Relaxed structures: Ga2PAs

The P and As atoms of Ga2PAs were arranged in different patterns on the sites that they share. All patterns used one cell of 12 atoms with 6 of these sites, and the atoms and the lattice relaxed.

Ga2PAs (P3m1), P3m1 order with 17% unlike pairs, relaxed in r2SCAN (VASP):
{"group": "P3m1", "cell": {"a": 3.93, "c": 19.25}, "sites": [["As", "1a", 0, 0, 0.213], ["As", "1b", "1/3", "2/3", 0.8706], ["As", "1c", "2/3", "1/3", 0.0418], ["Ga", "1a", 0, 0, 0.3404], ["Ga", "1a", 0, 0, 0.8262], ["Ga", "1b", "1/3", "2/3", 0.5023], ["Ga", "1b", "1/3", "2/3", 0.9977], ["Ga", "1c", "2/3", "1/3", 0.1689], ["Ga", "1c", "2/3", "1/3", 0.6644], ["P", "1a", 0, 0, 0.7037], ["P", "1b", "1/3", "2/3", 0.3795], ["P", "1c", "2/3", "1/3", 0.5416]]}

Ga2PAs (P3m1), P3m1 order with 17% unlike pairs, relaxed in PBEsol (VASP):
{"group": "P3m1", "cell": {"a": 3.923, "c": 19.215}, "sites": [["As", "1a", 0, 0, 0.2133], ["As", "1b", "1/3", "2/3", 0.8704], ["As", "1c", "2/3", "1/3", 0.0418], ["Ga", "1a", 0, 0, 0.3408], ["Ga", "1a", 0, 0, 0.8259], ["Ga", "1b", "1/3", "2/3", 0.5025], ["Ga", "1b", "1/3", "2/3", 0.9975], ["Ga", "1c", "2/3", "1/3", 0.169], ["Ga", "1c", "2/3", "1/3", 0.6642], ["P", "1a", 0, 0, 0.7034], ["P", "1b", "1/3", "2/3", 0.3797], ["P", "1c", "2/3", "1/3", 0.5416]]}

Ga2PAs (P3m1), P3m1 order with 17% unlike pairs, relaxed in LDA (GPAW):
{"group": "P3m1", "cell": {"a": 3.913, "c": 19.16}, "sites": [["As", "1a", 0, 0, 0.2129], ["As", "1b", "1/3", "2/3", 0.8708], ["As", "1c", "2/3", "1/3", 0.0419], ["Ga", "1a", 0, 0, 0.34], ["Ga", "1a", 0, 0, 0.8266], ["Ga", "1b", "1/3", "2/3", 0.5022], ["Ga", "1b", "1/3", "2/3", 0.9977], ["Ga", "1c", "2/3", "1/3", 0.1688], ["Ga", "1c", "2/3", "1/3", 0.6645], ["P", "1a", 0, 0, 0.7038], ["P", "1b", "1/3", "2/3", 0.3792], ["P", "1c", "2/3", "1/3", 0.5415]]}

Ga2PAs (P3m1), P3m1 order with 33% unlike pairs, relaxed in r2SCAN (VASP):
{"group": "P3m1", "cell": {"a": 3.93, "c": 19.249}, "sites": [["As", "1b", "1/3", "2/3", 0.3718], ["As", "1b", "1/3", "2/3", 0.8671], ["As", "1c", "2/3", "1/3", 0.0383], ["Ga", "1a", 0, 0, 0.3276], ["Ga", "1a", 0, 0, 0.8227], ["Ga", "1b", "1/3", "2/3", 0.499], ["Ga", "1b", "1/3", "2/3", 0.9942], ["Ga", "1c", "2/3", "1/3", 0.1657], ["Ga", "1c", "2/3", "1/3", 0.661], ["P", "1a", 0, 0, 0.205], ["P", "1a", 0, 0, 0.7003], ["P", "1c", "2/3", "1/3", 0.5382]]}

Ga2PAs (P3m1), P3m1 order with 33% unlike pairs, relaxed in PBEsol (VASP):
{"group": "P3m1", "cell": {"a": 3.923, "c": 19.214}, "sites": [["As", "1b", "1/3", "2/3", 0.3719], ["As", "1b", "1/3", "2/3", 0.867], ["As", "1c", "2/3", "1/3", 0.0385], ["Ga", "1a", 0, 0, 0.3274], ["Ga", "1a", 0, 0, 0.8225], ["Ga", "1b", "1/3", "2/3", 0.4992], ["Ga", "1b", "1/3", "2/3", 0.9941], ["Ga", "1c", "2/3", "1/3", 0.166], ["Ga", "1c", "2/3", "1/3", 0.661], ["P", "1a", 0, 0, 0.2049], ["P", "1a", 0, 0, 0.7001], ["P", "1c", "2/3", "1/3", 0.5382]]}

Ga2PAs (P3m1), P3m1 order with 33% unlike pairs, relaxed in LDA (GPAW):
{"group": "P3m1", "cell": {"a": 3.913, "c": 19.16}, "sites": [["As", "1b", "1/3", "2/3", 0.3717], ["As", "1b", "1/3", "2/3", 0.8674], ["As", "1c", "2/3", "1/3", 0.0384], ["Ga", "1a", 0, 0, 0.3276], ["Ga", "1a", 0, 0, 0.8232], ["Ga", "1b", "1/3", "2/3", 0.4988], ["Ga", "1b", "1/3", "2/3", 0.9943], ["Ga", "1c", "2/3", "1/3", 0.1655], ["Ga", "1c", "2/3", "1/3", 0.661], ["P", "1a", 0, 0, 0.2047], ["P", "1a", 0, 0, 0.7003], ["P", "1c", "2/3", "1/3", 0.538]]}
